Relaxed structures: Y4O

In Y4O, one Y atom in 32 (12-fold site) was replaced by Lu or Hf. All runs used one cell of 40 atoms, in which the atoms and the lattice relaxed.

Y4O (Pm-3m), relaxed in r2SCAN+SOC:
{"group": "Pm-3m", "cell": {"a": 4.965}, "sites": [["O", "1b", 0.5, 0.5, 0.5], ["Y", "1a", 0, 0, 0], ["Y", "3c", 0, 0.5, 0.5]]}

Y4O (Pm-3m), relaxed in HSE06:
{"group": "Pm-3m", "cell": {"a": 4.969}, "sites": [["O", "1b", 0.5, 0.5, 0.5], ["Y", "1a", 0, 0, 0], ["Y", "3c", 0, 0.5, 0.5]]}

Lu substituting for Y (12-fold site) in Y4O (Pm-3m), 1 in 32, relaxed in r2SCAN:
{"group": "Pm-3m", "cell": {"a": 9.923}, "sites": [["Lu", "1a", 0, 0, 0], ["O", "8g", 0.2494, 0.2494, 0.2494], ["Y", "1b", 0.5, 0.5, 0.5], ["Y", "3c", 0, 0.5, 0.5], ["Y", "3d", 0, 0, 0.5], ["Y", "12i", 0, 0.249, 0.249], ["Y", "12j", 0.2497, 0.2497, 0.5]]}

Lu substituting for Y (12-fold site) in Y4O (Pm-3m), 1 in 32, relaxed in PBEsol:
{"group": "Pm-3m", "cell": {"a": 9.758}, "sites": [["Lu", "1a", 0, 0, 0], ["O", "8g", 0.2497, 0.2497, 0.2497], ["Y", "1b", 0.5, 0.5, 0.5], ["Y", "3c", 0, 0.5, 0.5], ["Y", "3d", 0, 0, 0.5], ["Y", "12i", 0, 0.2491, 0.2491], ["Y", "12j", 0.2497, 0.2497, 0.5]]}

Lu substituting for Y (12-fold site) in Y4O (Pm-3m), 1 in 32, relaxed in HSE06:
{"group": "Pm-3m", "cell": {"a": 9.932}, "sites": [["Lu", "1a", 0, 0, 0], ["O", "8g", 0.2492, 0.2492, 0.2492], ["Y", "1b", 0.5, 0.5, 0.5], ["Y", "3c", 0, 0.5, 0.5], ["Y", "3d", 0, 0, 0.5], ["Y", "12i", 0, 0.2493, 0.2493], ["Y", "12j", 0.2498, 0.2498, 0.5]]}

Hf substituting for Y (12-fold site) in Y4O (Pm-3m), 1 in 32, relaxed in r2SCAN:
{"group": "Pm-3m", "cell": {"a": 9.899}, "sites": [["Hf", "1a", 0, 0, 0], ["O", "8g", 0.249, 0.249, 0.249], ["Y", "1b", 0.5, 0.5, 0.5], ["Y", "3c", 0, 0.5, 0.5], ["Y", "3d", 0, 0, 0.5], ["Y", "12i", 0, 0.2451, 0.2451], ["Y", "12j", 0.2485, 0.2485, 0.5]]}

Hf substituting for Y (12-fold site) in Y4O (Pm-3m), 1 in 32, relaxed in PBEsol:
{"group": "Pm-3m", "cell": {"a": 9.735}, "sites": [["Hf", "1a", 0, 0, 0], ["O", "8g", 0.2493, 0.2493, 0.2493], ["Y", "1b", 0.5, 0.5, 0.5], ["Y", "3c", 0, 0.5, 0.5], ["Y", "3d", 0, 0, 0.5], ["Y", "12i", 0, 0.2457, 0.2457], ["Y", "12j", 0.2489, 0.2489, 0.5]]}

Hf substituting for Y (12-fold site) in Y4O (Pm-3m), 1 in 32, relaxed in r2SCAN+SOC:
{"group": "Pm-3m", "cell": {"a": 9.895}, "sites": [["Hf", "1a", 0, 0, 0], ["O", "8g", 0.2489, 0.2489, 0.2489], ["Y", "1b", 0.5, 0.5, 0.5], ["Y", "3c", 0, 0.5, 0.5], ["Y", "3d", 0, 0, 0.5], ["Y", "12i", 0, 0.245, 0.245], ["Y", "12j", 0.2485, 0.2485, 0.5]]}

Hf substituting for Y (12-fold site) in Y4O (Pm-3m), 1 in 32, relaxed in HSE06:
{"group": "Pm-3m", "cell": {"a": 9.907}, "sites": [["Hf", "1a", 0, 0, 0], ["O", "8g", 0.2491, 0.2491, 0.2491], ["Y", "1b", 0.5, 0.5, 0.5], ["Y", "3c", 0, 0.5, 0.5], ["Y", "3d", 0, 0, 0.5], ["Y", "12i", 0, 0.2449, 0.2449], ["Y", "12j", 0.2484, 0.2484, 0.5]]}
